Relaxed structures: SrAl4

Biaxial strain was applied to SrAl4 in the (100) plane. Positive strain is tensile. The atoms and the rest of the lattice relaxed, so that the only stress is the imposed one.

SrAl4 (I4/mmm), -0.8% biaxial strain in the (100) plane, relaxed in PBEsol (VASP):
{"group": "Immm", "cell": {"a": 4.377, "b": 4.451, "c": 11.106}, "sites": [["Al", "4i", 0, 0, 0.3841], ["Al", "4j", 0, 0.5, 0.2514], ["Sr", "2a", 0, 0, 0]]}

SrAl4 (I4/mmm), -0.8% biaxial strain in the (100) plane, relaxed in LDA (GPAW):
{"group": "Immm", "cell": {"a": 4.336, "b": 4.407, "c": 11.004}, "sites": [["Al", "4i", 0, 0, 0.3842], ["Al", "4j", 0, 0.5, 0.2513], ["Sr", "2a", 0, 0, 0]]}

SrAl4 (I4/mmm), -0.8% biaxial strain in the (100) plane, relaxed in r2SCAN (VASP):
{"group": "Immm", "cell": {"a": 4.415, "b": 4.482, "c": 11.111}, "sites": [["Al", "4i", 0, 0, 0.3833], ["Al", "4j", 0, 0.5, 0.2511], ["Sr", "2a", 0, 0, 0]]}

SrAl4 (I4/mmm), +0.8% biaxial strain in the (100) plane, relaxed in PBEsol (VASP):
{"group": "Immm", "cell": {"a": 4.379, "b": 4.448, "c": 11.286}, "sites": [["Al", "4i", 0, 0, 0.3843], ["Al", "4j", 0, 0.5, 0.2512], ["Sr", "2a", 0, 0, 0]]}

SrAl4 (I4/mmm), +0.8% biaxial strain in the (100) plane, relaxed in LDA (GPAW):
{"group": "Immm", "cell": {"a": 4.338, "b": 4.406, "c": 11.182}, "sites": [["Al", "4i", 0, 0, 0.3844], ["Al", "4j", 0, 0.5, 0.2512], ["Sr", "2a", 0, 0, 0]]}

SrAl4 (I4/mmm), +0.8% biaxial strain in the (100) plane, relaxed in r2SCAN (VASP):
{"group": "Immm", "cell": {"a": 4.421, "b": 4.486, "c": 11.29}, "sites": [["Al", "4i", 0, 0, 0.3833], ["Al", "4j", 0, 0.5, 0.251], ["Sr", "2a", 0, 0, 0]]}

SrAl4 (I4/mmm), +1.6% biaxial strain in the (100) plane, relaxed in PBEsol (VASP):
{"group": "Immm", "cell": {"a": 4.349, "b": 4.483, "c": 11.375}, "sites": [["Al", "4i", 0, 0, 0.3843], ["Al", "4j", 0, 0.5, 0.2524], ["Sr", "2a", 0, 0, 0]]}

SrAl4 (I4/mmm), +1.6% biaxial strain in the (100) plane, relaxed in LDA (GPAW):
{"group": "Immm", "cell": {"a": 4.305, "b": 4.441, "c": 11.27}, "sites": [["Al", "4i", 0, 0, 0.3845], ["Al", "4j", 0, 0.5, 0.2525], ["Sr", "2a", 0, 0, 0]]}

SrAl4 (I4/mmm), +1.6% biaxial strain in the (100) plane, relaxed in r2SCAN (VASP):
{"group": "Immm", "cell": {"a": 4.393, "b": 4.522, "c": 11.379}, "sites": [["Al", "4i", 0, 0, 0.3833], ["Al", "4j", 0, 0.5, 0.252], ["Sr", "2a", 0, 0, 0]]}

SrAl4 (I4/mmm), +1.6% biaxial strain in the (100) plane, other dimensions held, relaxed in PBEsol (VASP):
{"group": "Immm", "cell": {"a": 4.413, "b": 4.483, "c": 11.375}, "sites": [["Al", "4i", 0, 0, 0.384], ["Al", "4j", 0, 0.5, 0.2512], ["Sr", "2a", 0, 0, 0]]}

SrAl4 (I4/mmm), +1.6% biaxial strain in the (100) plane, other dimensions held, relaxed in LDA (GPAW):
{"group": "Immm", "cell": {"a": 4.371, "b": 4.441, "c": 11.27}, "sites": [["Al", "4i", 0, 0, 0.3841], ["Al", "4j", 0, 0.5, 0.2512], ["Sr", "2a", 0, 0, 0]]}

SrAl4 (I4/mmm), +1.6% biaxial strain in the (100) plane, other dimensions held, relaxed in r2SCAN (VASP):
{"group": "Immm", "cell": {"a": 4.451, "b": 4.522, "c": 11.379}, "sites": [["Al", "4i", 0, 0, 0.383], ["Al", "4j", 0, 0.5, 0.251], ["Sr", "2a", 0, 0, 0]]}
